Relaxed structures: GeSi3

In GeSi3, every Ge atom was replaced by C or Sn. Each began in the structure of GeSi3, and the atoms and the lattice relaxed within its symmetry.

CSi3 (P3m1), relaxed in LDA (GPAW):
{"group": "P3m1", "cell": {"a": 3.353, "c": 5.866}, "sites": [["C", "1a", 0, 0, 0.5637], ["Si", "1a", 0, 0, 0.8883], ["Si", "1c", "2/3", "1/3", 0.075], ["Si", "1c", "2/3", "1/3", 0.473]]}

SnSi3 (P3m1), relaxed in LDA (GPAW):
{"group": "P3m1", "cell": {"a": 3.986, "c": 6.621}, "sites": [["Si", "1a", 0, 0, 0.9548], ["Si", "1c", "2/3", "1/3", 0.0624], ["Si", "1c", "2/3", "1/3", 0.4167], ["Sn", "1a", 0, 0, 0.566]]}

SnSi3 (P3m1), held on the lattice of GeSi3, relaxed in LDA (GPAW):
{"group": "P3m1", "cell": {"a": 3.843, "c": 6.351}, "sites": [["Si", "1a", 0, 0, 0.9577], ["Si", "1c", "2/3", "1/3", 0.0586], ["Si", "1c", "2/3", "1/3", 0.4143], ["Sn", "1a", 0, 0, 0.5694]]}
